Relaxed structures: FeSe

Films of FeSe with (10-10) faces were cut to different thicknesses. Each has the bulk's composition, and bare surfaces. The in-plane lattice was held at the bulk's, and all atoms relaxed.

The (10-10) surface of FeSe (P63mc), 6.8 Å film, spin-polarized, not the ground state, relaxed in PBE (VASP):
8
Lattice="3.897 0 0 0 6.6925 0 0 0 17.5044" pbc="T T F"
Se 0 1.489 7.127
Se 1.948 4.361 7.127
Fe 1.948 2.182 8.371
Fe 0 3.668 8.37
Fe 0 0.321 9.135
Fe 1.948 5.528 9.134
Se 1.948 1.014 10.378
Se 0 4.835 10.377

The (10-10) surface of FeSe (P63mc), 10.1 Å film, spin-polarized, not the ground state, relaxed in PBE (VASP):
12
Lattice="3.897 0 0 0 6.6925 0 0 0 20.8827" pbc="T T F"
Se 1.948 4.397 6.686
Se 0 0.725 7.762
Fe 0 4.925 7.769
Fe 1.948 6.257 8.401
Se 0 3.579 9.908
Fe 0 6.03 9.872
Se 1.948 0.233 10.975
Fe 1.948 2.684 11.011
Fe 0 2.911 12.482
Fe 1.948 1.579 13.113
Se 1.948 4.071 13.121
Se 0 1.05 14.197

The (10-10) surface of FeSe (P63mc), 13.5 Å film, spin-polarized, not the ground state, relaxed in PBE (VASP):
16
Lattice="3.897 0 0 0 6.6925 0 0 0 24.2609" pbc="T T F"
Se 1.948 4.737 6.545
Se 0 0.859 7.805
Fe 0 4.896 7.872
Fe 1.948 6.331 8.259
Fe 0 6.235 9.855
Se 0 3.8 10.043
Se 1.948 0.41 10.979
Fe 1.948 2.821 11.061
Fe 1.948 6.168 13.2
Se 1.948 3.756 13.282
Se 0 0.454 14.218
Fe 0 2.889 14.406
Fe 1.948 2.984 16.002
Fe 0 1.55 16.389
Se 0 4.206 16.456
Se 1.948 1.39 17.716
